Computed properties of As4O2SeS3 (Cm)

As4O2SeS3 was modelled from Sb2OS2 (C2/m) by replacing Sb by As, then replacing 25% of the S by Se in an ordered pattern.

VASP relaxed the cell in HSE06+D3, with PBE PAW potentials (O, S, As, Se), a 520 eV cutoff, Gaussian smearing of 0.02 eV, 25% exact exchange screened at 0.2 1/Å, and energies, forces and stresses corrected to twice the k-points along each axis by r2SCAN's change. A copy was also relaxed with r2SCAN+D3(BJ) (VASP) and the machine-learned potential SevenNet-0+D3(BJ).

Computing times, on virtual CPUs of a shared Intel Xeon server
Method | k-points | One run
HSE06+D3 (VASP) | 4×4×2 | 11 min on 16 CPUs
r2SCAN+D3(BJ) (VASP) | 7×7×3 | 4.1 min on 2 CPUs
r2SCAN+rVV10 (VASP) | 7×7×3 | 15 min on 1 CPU
DSH (VASP) | 4×4×2 | 5.6 min on 16 CPUs
SevenNet-0+D3(BJ) | n/a | under 1 s on 1 CPU
One run is the wall time to compute the 10-atom cell from scratch, at fixed geometry with those k-points, plus any analysis of its bands, orbitals and charges, which differs between methods. One run of DSH (VASP) leaves out the run for its permittivity. Semilocal runs correct the energies, forces and stresses of HSE06+D3 (VASP) for a coarse k-mesh, and a single run's time leaves them out.

A machine-learned potential finds that this structure, once disturbed, distorts and gains at least 17 meV per atom. The formation energy's elemental references include the S8 molecule. HSE06+D3 (VASP): In tests on layered crystals, this functional mostly had a layer's own lattice within 1%, but put the layers 2 to 3% too far apart. The HSE06+D3 k-mesh is coarse, which can put its gap about 0.05 eV off.

The crystal is monoclinic (Cm). Its primitive cell in extended XYZ format, in Å:
10
Lattice="5.3715 -1.9293 -0.0244 5.3715 1.9293 -0.0244 -2.0461 0 9.5291" pbc="T T T"
O 2.622 0 0.602
O 5.93 0 8.828
Se 3.023 0 3.996
S 5.896 0 5.461
S 2.533 0 7.628
S 6.113 0 1.924
As 0.689 0 3.619
As 8.068 0 5.926
As 0.356 0 8.318
As 8.253 0 1.1

Band gap (eV): HSE06+D3 gives 1.90, r2SCAN+D3(BJ) gives 1.39
Formation energy (eV/atom): r2SCAN+D3(BJ) gives −0.470, SevenNet-0+D3(BJ) gives −0.450
Volume per atom (Å³): HSE06+D3 gives 19.73, r2SCAN+D3(BJ) gives 19.47, SevenNet-0+D3(BJ) gives 19.61
Harmonic-mean electron mass (m_e): HSE06+D3 gives 0.492, r2SCAN+D3(BJ) gives 0.465

In HSE06+D3 the gap is indirect.

At 0 K, SevenNet-0+D3(BJ) finds it unstable, with imaginary vibration at the zone centre (down to 182i cm⁻¹).